Relaxed structures: Mn2IrAl

One point defect at a time was put into Mn2IrAl: Mn vacancy (next to 4 Ir and 4 Mn); Mn-on-Ir antisite. The perfect cell has 32 atoms. Its lattice was held, and the atoms relaxed.

A neutral Mn vacancy (next to 4 Ir and 4 Mn) in Mn2IrAl (F-43m), 32-atom cell, spin-polarized, relaxed in r2SCAN (doubtful: a reported test of magnetic order or of stability may not show what is said of it):
{"group": "F-43m", "cell": {"a": 12.214}, "sites": [["Al", "4a", 0, 0, 0], ["Al", "4b", 0, 0, 0.5], ["Al", "24g", 0.0073, 0.25, 0.25], ["Ir", "16e", 0.1232, 0.1232, 0.8768], ["Ir", "16e", 0.1272, 0.1272, 0.3728], ["Mn", "4c", 0.25, 0.25, 0.25], ["Mn", "16e", 0.1215, 0.1215, 0.1215], ["Mn", "16e", 0.1533, 0.1533, 0.6533], ["Mn", "24f", 0, 0, 0.2603]]}

A neutral Mn vacancy (next to 4 Ir and 4 Mn) in Mn2IrAl (F-43m), 32-atom cell, spin-polarized, relaxed in PBEsol (doubtful):
{"group": "F-43m", "cell": {"a": 11.693}, "sites": [["Al", "4a", 0, 0, 0], ["Al", "4b", 0, 0, 0.5], ["Al", "24g", 0.0001, 0.25, 0.75], ["Ir", "16e", 0.1244, 0.1244, 0.8756], ["Ir", "16e", 0.1247, 0.1247, 0.3753], ["Mn", "4c", 0.25, 0.25, 0.25], ["Mn", "16e", 0.1269, 0.1269, 0.1269], ["Mn", "16e", 0.1314, 0.1314, 0.6314], ["Mn", "24f", 0, 0, 0.2486]]}

A neutral Mn vacancy (next to 4 Ir and 4 Mn) in Mn2IrAl (F-43m), 32-atom cell, spin-polarized, relaxed in r2SCAN+rVV10:
{"group": "F-43m", "cell": {"a": 12.18}, "sites": [["Al", "4a", 0, 0, 0], ["Al", "4b", 0, 0, 0.5], ["Al", "24g", 0.007, 0.25, 0.25], ["Ir", "16e", 0.1232, 0.1232, 0.8768], ["Ir", "16e", 0.1272, 0.1272, 0.3728], ["Mn", "4c", 0.25, 0.25, 0.25], ["Mn", "16e", 0.1216, 0.1216, 0.1216], ["Mn", "16e", 0.1526, 0.1526, 0.6526], ["Mn", "24f", 0, 0, 0.2601]]}

A neutral Mn-on-Ir antisite in Mn2IrAl (F-43m), 32-atom cell, spin-polarized, relaxed in r2SCAN:
{"group": "F-43m", "cell": {"a": 12.214}, "sites": [["Al", "16e", 0.1246, 0.1246, 0.8754], ["Al", "16e", 0.1254, 0.1254, 0.3746], ["Ir", "4c", 0.25, 0.25, 0.25], ["Ir", "24f", 0, 0, 0.2503], ["Mn", "4a", 0, 0, 0], ["Mn", "4b", 0, 0, 0.5], ["Mn", "4d", 0.25, 0.25, 0.75], ["Mn", "16e", 0.1253, 0.1253, 0.1253], ["Mn", "16e", 0.1254, 0.1254, 0.6254], ["Mn", "24g", 0.0008, 0.25, 0.75]]}

A neutral Mn-on-Ir antisite in Mn2IrAl (F-43m), 32-atom cell, spin-polarized, relaxed in PBEsol (doubtful):
{"group": "F-43m", "cell": {"a": 11.693}, "sites": [["Al", "16e", 0.1253, 0.1253, 0.3747], ["Al", "16e", 0.1258, 0.1258, 0.8742], ["Ir", "4c", 0.25, 0.25, 0.25], ["Ir", "24f", 0, 0, 0.2512], ["Mn", "4a", 0, 0, 0], ["Mn", "4b", 0, 0, 0.5], ["Mn", "4d", 0.25, 0.25, 0.75], ["Mn", "16e", 0.1249, 0.1249, 0.1249], ["Mn", "16e", 0.13, 0.13, 0.63], ["Mn", "24g", 0.0003, 0.25, 0.75]]}

A neutral Mn-on-Ir antisite in Mn2IrAl (F-43m), 32-atom cell, spin-polarized, relaxed in r2SCAN+rVV10:
{"group": "F-43m", "cell": {"a": 12.18}, "sites": [["Al", "16e", 0.1249, 0.1249, 0.8751], ["Al", "16e", 0.1255, 0.1255, 0.3745], ["Ir", "4c", 0.25, 0.25, 0.25], ["Ir", "24f", 0, 0, 0.2502], ["Mn", "4a", 0, 0, 0], ["Mn", "4b", 0, 0, 0.5], ["Mn", "4d", 0.25, 0.25, 0.75], ["Mn", "16e", 0.1252, 0.1252, 0.6252], ["Mn", "16e", 0.1255, 0.1255, 0.1255], ["Mn", "24g", 0.0015, 0.25, 0.75]]}
